Relaxed structures: In6As5Sb

One point defect at a time was put into In6As5Sb: As vacancy (site 3 of 5); In-on-As antisite (site 4 of 5); Sb-on-In antisite (site 2 of 3). The perfect cell has 36 atoms. Its lattice was held, and the atoms relaxed.

In6As5Sb (C2), relaxed in r2SCAN:
{"group": "C2", "cell": {"a": 6.188, "b": 18.534, "c": 6.187, "beta": 90.0}, "sites": [["As", "2a", 0, 0.1697, 0], ["As", "2a", 0, 0.4999, 0], ["As", "2a", 0, 0.8302, 0], ["As", "2b", 0, 0.3324, 0.5], ["As", "2b", 0, 0.6675, 0.5], ["In", "4c", 0.2414, 0.5872, 0.2389], ["In", "4c", 0.2414, 0.4129, 0.7611], ["In", "4c", 0.25, 0.25, 0.2557], ["Sb", "2b", 0, 0, 0.5]]}

In6As5Sb (C2), relaxed in r2SCAN+rVV10:
{"group": "C2", "cell": {"a": 6.157, "b": 18.451, "c": 6.158, "beta": 90.0}, "sites": [["As", "2a", 0, 0.17, 0], ["As", "2a", 0, 0.5001, 0], ["As", "2a", 0, 0.8301, 0], ["As", "2b", 0, 0.3327, 0.5], ["As", "2b", 0, 0.6674, 0.5], ["In", "4c", 0.2415, 0.4128, 0.7614], ["In", "4c", 0.2416, 0.5871, 0.2387], ["In", "4c", 0.25, 0.75, 0.7438], ["Sb", "2b", 0, 0, 0.5]]}

A neutral As vacancy (site 3 of 5) in In6As5Sb (C2), 36-atom cell, relaxed in r2SCAN:
35
Lattice="6.1885 0 6.1872 -3.0942 9.2671 6.1872 -3.0942 -9.2671 6.1872" pbc="T T T"
Sb 0.012 0.036 3.036
In 1.615 1.659 4.703
In -1.619 4.661 4.681
In -1.517 -1.534 4.771
As 0 -3.187 6.187
As 3.108 0.003 6.165
As 0 3.164 6.187
In 1.517 -1.534 7.604
In 4.576 1.677 7.625
In -1.615 1.659 7.672
In 1.619 4.661 7.693
In -1.535 7.575 7.654
In -1.578 -4.68 7.791
As 0.064 -6.131 9.27
As -3.123 -3.13 9.308
Sb -0.012 0.036 9.338
As -3.158 3.136 9.292
As 3.094 3.133 9.281
As 0.028 6.137 9.253
In 1.916 -4.523 10.441
In -1.516 4.587 10.77
In -1.559 -1.692 10.908
In -4.543 1.555 10.911
In 1.613 1.677 10.937
In 1.516 7.604 10.908
As 0.173 -3.232 12.217
As 3.126 -6.113 12.307
As -3.094 -0.105 12.374
As 3.08 0.003 12.396
As -0.032 3.154 12.442
As 2.922 6.035 12.532
In 1.578 -1.663 13.841
In -1.645 1.555 13.837
In 1.178 4.744 14.307
Sb 0 -0.029 15.468

A neutral As vacancy (site 3 of 5) in In6As5Sb (C2), 36-atom cell, relaxed in PBEsol:
35
Lattice="6.1598 0 6.1626 -3.0801 9.233 6.1628 -3.0801 -9.233 6.1628" pbc="T T T"
Sb 0.013 0.037 3.021
In -1.524 -1.559 4.723
In 1.607 1.642 4.696
In -1.611 4.645 4.659
As 0 -3.183 6.163
As 3.094 -0.011 6.152
As 0 3.153 6.163
In 1.523 -1.559 7.603
In -1.607 1.642 7.629
In 4.556 1.671 7.588
In -1.529 7.549 7.618
In 1.611 4.645 7.666
In -1.57 -4.666 7.765
As 0.067 -6.104 9.247
As -3.148 3.129 9.241
As 3.08 3.117 9.244
As 0.028 6.12 9.215
As -3.109 -3.113 9.273
Sb -0.014 0.037 9.305
In 1.915 -4.477 10.392
In -1.51 4.567 10.724
In -1.551 -1.684 10.87
In -4.519 1.558 10.866
In 1.604 1.671 10.9
In 1.514 7.578 10.864
As 3.108 -6.08 12.25
As 0.174 -3.225 12.167
As -3.08 -0.099 12.326
As 3.066 -0.011 12.336
As -0.029 3.153 12.401
As 2.906 6.008 12.483
In 1.565 -1.655 13.787
In -1.641 1.558 13.785
In 1.164 4.756 14.259
Sb 0 -0.021 15.407

A neutral As vacancy (site 3 of 5) in In6As5Sb (C2), 36-atom cell, relaxed in r2SCAN+rVV10:
35
Lattice="6.1572 0 6.1585 -3.0786 9.2255 6.1585 -3.0786 -9.2255 6.1585" pbc="T T T"
Sb -0.01 0.021 3.046
In -1.588 -1.636 4.675
In 1.603 1.633 4.697
In -1.609 4.644 4.651
As 0 -3.167 6.158
As 3.08 -0.017 6.165
As 0 3.155 6.158
In 1.588 -1.636 7.642
In -1.603 1.633 7.62
In 4.56 1.661 7.585
In -1.528 7.565 7.623
In 1.609 4.644 7.666
In -1.554 -4.655 7.757
As -3.148 3.13 9.224
As 3.079 3.113 9.238
As 0.024 6.118 9.212
As 0.07 -6.096 9.251
As -3.103 -3.107 9.264
Sb 0.01 0.021 9.271
In 1.905 -4.465 10.411
In -1.524 4.57 10.718
In -1.55 -1.661 10.853
In -4.521 1.568 10.854
In 1.597 1.661 10.89
In 1.503 7.588 10.858
As 0.163 -3.202 12.168
As 3.109 -6.071 12.251
As -3.079 -0.084 12.317
As 3.077 -0.017 12.31
As -0.031 3.154 12.383
As 2.915 6.023 12.466
In 1.576 -1.638 13.776
In -1.636 1.568 13.78
In 1.174 4.761 14.223
Sb 0 -0.018 15.396

A neutral In-on-As antisite (site 4 of 5) in In6As5Sb (C2), 36-atom cell, spin-polarized, relaxed in r2SCAN:
36
Lattice="6.1885 0 6.1872 -3.0942 9.2671 6.1872 -3.0942 -9.2671 6.1872" pbc="T T T"
Sb 0 0.061 3.094
In -1.572 4.589 4.62
In -1.57 -1.6 4.692
In 1.627 1.653 4.711
As -0.02 -3.136 6.211
As -3.054 0.005 6.192
As 3.094 0.019 6.187
As 0.012 3.157 6.205
As -3.074 6.131 6.164
In 1.616 -1.615 7.655
In -1.573 1.622 7.669
In 4.561 1.653 7.663
In -1.524 7.667 7.682
In -1.522 -4.678 7.755
In 1.425 4.671 7.889
As 3.201 -3.081 9.192
As 0.053 -6.171 9.265
As -3.094 -3.185 9.281
Sb 0 -0.025 9.286
As -3.094 3.08 9.281
As 3.042 3.096 9.297
As -0.107 6.186 9.369
In 1.67 -4.596 10.673
In -1.72 -1.585 10.836
In -1.603 4.612 10.844
In -4.615 1.622 10.893
In 1.589 1.583 10.92
In 1.478 7.652 10.907
As 3.082 -6.11 12.357
In 0 -3.197 12.374
As -3.134 0.005 12.369
As 0 3.131 12.374
In -1.589 1.583 13.829
In 1.72 -1.585 13.913
In 1.603 4.612 13.905
Sb 0 -0.025 15.462

A neutral In-on-As antisite (site 4 of 5) in In6As5Sb (C2), 36-atom cell, spin-polarized, relaxed in PBEsol:
36
Lattice="6.1598 0 6.1626 -3.0801 9.233 6.1628 -3.0801 -9.233 6.1628" pbc="T T T"
Sb 0 0.066 3.081
In -1.565 4.569 4.6
In -1.561 -1.591 4.674
In 1.621 1.65 4.694
As -3.059 6.107 6.139
As -0.021 -3.126 6.187
As -3.041 0.003 6.168
As 3.08 0.02 6.163
As 0.016 3.149 6.182
In 1.608 -1.608 7.623
In -1.564 1.615 7.636
In 4.539 1.65 7.632
In -1.515 -4.664 7.725
In -1.519 7.642 7.652
In 1.418 4.66 7.859
As 0.056 -6.149 9.231
As -3.08 -3.177 9.244
As 3.189 -3.066 9.154
As -3.08 3.062 9.244
Sb -0.001 -0.027 9.25
As 3.023 3.084 9.257
As -0.11 6.167 9.334
In 1.661 -4.573 10.629
In -1.71 -1.583 10.795
In -1.598 4.593 10.801
In -4.597 1.615 10.852
In 1.581 1.576 10.878
In 1.472 7.625 10.865
As 3.063 -6.084 12.306
In 0 -3.187 12.325
As -3.119 0.003 12.32
As 0 3.12 12.325
In -1.581 1.576 13.773
In 1.71 -1.583 13.856
In 1.597 4.593 13.85
Sb 0.001 -0.027 15.401

A neutral In-on-As antisite (site 4 of 5) in In6As5Sb (C2), 36-atom cell, spin-polarized, relaxed in r2SCAN+rVV10:
36
Lattice="6.1572 0 6.1585 -3.0786 9.2255 6.1585 -3.0786 -9.2255 6.1585" pbc="T T T"
Sb 0 0.07 3.079
In -1.565 4.565 4.597
In -1.559 -1.59 4.67
In 1.622 1.652 4.692
As -3.057 6.102 6.134
As -0.022 -3.123 6.183
As -3.036 0.004 6.165
As 3.079 0.021 6.158
As 0.016 3.148 6.179
In 1.609 -1.609 7.617
In -1.56 1.614 7.632
In 4.535 1.652 7.625
In -1.52 7.636 7.647
In -1.513 -4.661 7.72
In 1.416 4.659 7.858
As 3.193 -3.063 9.145
As 0.058 -6.144 9.222
As -3.079 -3.176 9.238
Sb 0 -0.03 9.246
As -3.079 3.059 9.238
As 3.021 3.082 9.254
As -0.114 6.162 9.33
In 1.662 -4.566 10.618
In -1.713 -1.584 10.789
In -4.598 1.614 10.843
In -1.599 4.587 10.795
In 1.581 1.573 10.872
In 1.469 7.617 10.858
As 3.063 -6.077 12.297
In 0 -3.184 12.317
As -3.121 0.004 12.311
As 0 3.118 12.317
In 1.713 -1.584 13.844
In -1.581 1.573 13.762
In 1.599 4.587 13.839
Sb 0 -0.03 15.388

A neutral Sb-on-In antisite (site 2 of 3) in In6As5Sb (C2), 36-atom cell, relaxed in r2SCAN:
36
Lattice="6.1885 0 6.1872 -3.0942 9.2671 6.1872 -3.0942 -9.2671 6.1872" pbc="T T T"
Sb 0.001 0.013 3.111
In 1.579 1.729 4.65
In -1.602 4.677 4.643
In -1.617 -1.592 4.707
As -0.128 -3.22 6.127
As 3.117 0.198 6.119
As -3.059 -6.172 6.218
As -0.015 3.195 6.188
Sb 1.715 -1.734 7.563
In -1.56 1.581 7.617
In 4.607 1.652 7.702
In -1.493 7.675 7.666
In -1.601 -4.633 7.782
In 1.519 4.659 7.806
As 0.017 -6.11 9.239
Sb 0.06 -0.075 9.224
As -3.127 -3.105 9.296
As -3.05 3.049 9.261
As 3.087 3.132 9.293
As -0.022 6.197 9.314
As 3.142 -3.229 9.421
In -1.564 4.623 10.78
In 1.541 -4.706 10.882
In -1.576 -1.659 10.882
In -4.562 1.596 10.891
In 1.615 1.609 10.874
In 1.464 7.72 10.915
As -0.002 -3.166 12.401
As -3.058 -0.017 12.356
As 3.077 -0.007 12.372
As 0.001 3.138 12.352
As 3.044 6.166 12.405
In -1.598 1.624 13.841
In 1.586 -1.612 13.862
In 1.564 4.593 13.973
Sb -0.004 0.013 15.465

A neutral Sb-on-In antisite (site 2 of 3) in In6As5Sb (C2), 36-atom cell, relaxed in PBEsol:
36
Lattice="6.1598 0 6.1626 -3.0801 9.233 6.1628 -3.0801 -9.233 6.1628" pbc="T T T"
Sb 0.018 0.014 3.089
In -1.579 4.647 4.616
In -1.607 -1.558 4.686
In 1.581 1.701 4.652
As -0.133 -3.218 6.082
As 3.098 0.139 6.123
As -3.046 -6.138 6.187
As -0.006 3.175 6.165
Sb 1.656 -1.713 7.558
In -1.563 1.586 7.588
In -1.48 7.641 7.629
In 4.592 1.641 7.669
In -1.586 -4.618 7.763
In 1.521 4.636 7.771
As 0.021 -6.1 9.216
Sb 0.035 -0.043 9.214
As -3.053 3.042 9.219
As -3.108 -3.089 9.259
As 3.079 3.113 9.251
As -0.017 6.167 9.264
As 3.133 -3.185 9.353
In -1.553 4.601 10.723
In 1.539 -4.667 10.825
In -1.573 -1.648 10.85
In -4.546 1.591 10.85
In 1.61 1.615 10.841
In 1.464 7.664 10.871
As -3.048 -0.012 12.31
As 3.055 -0.005 12.331
As -0.006 3.132 12.304
As 3.048 6.131 12.347
As 0.001 -3.151 12.351
In 1.574 -1.605 13.815
In -1.591 1.618 13.788
In 1.555 4.583 13.902
Sb -0.013 0.012 15.411

A neutral Sb-on-In antisite (site 2 of 3) in In6As5Sb (C2), 36-atom cell, relaxed in r2SCAN+rVV10:
36
Lattice="6.1572 0 6.1585 -3.0786 9.2255 6.1585 -3.0786 -9.2255 6.1585" pbc="T T T"
Sb -0.001 0.016 3.094
In 1.556 1.752 4.614
In -1.614 4.67 4.63
In -1.611 -1.582 4.684
As -0.13 -3.2 6.105
As 3.076 0.228 6.084
As -3.034 -6.156 6.199
As -0.026 3.197 6.161
Sb 1.749 -1.761 7.501
In -1.534 1.558 7.577
In -1.484 7.645 7.624
In 4.575 1.645 7.669
In -1.6 -4.604 7.751
In 1.502 4.646 7.78
As 0.022 -6.073 9.187
Sb 0.094 -0.11 9.15
As -3.018 3.021 9.217
As -3.12 -3.088 9.259
As 3.067 3.123 9.252
As -0.029 6.181 9.279
As 3.129 -3.236 9.398
In -1.56 4.604 10.733
In -1.552 -1.657 10.821
In -4.531 1.585 10.84
In 1.604 1.594 10.813
In 1.533 -4.701 10.851
In 1.439 7.708 10.875
As -0.004 -3.158 12.349
As -3.029 -0.023 12.29
As 3.058 -0.007 12.316
As 0.004 3.122 12.289
As 3.009 6.151 12.357
In 1.574 -1.605 13.798
In -1.589 1.618 13.773
In 1.56 4.56 13.918
Sb -0.007 0.015 15.396
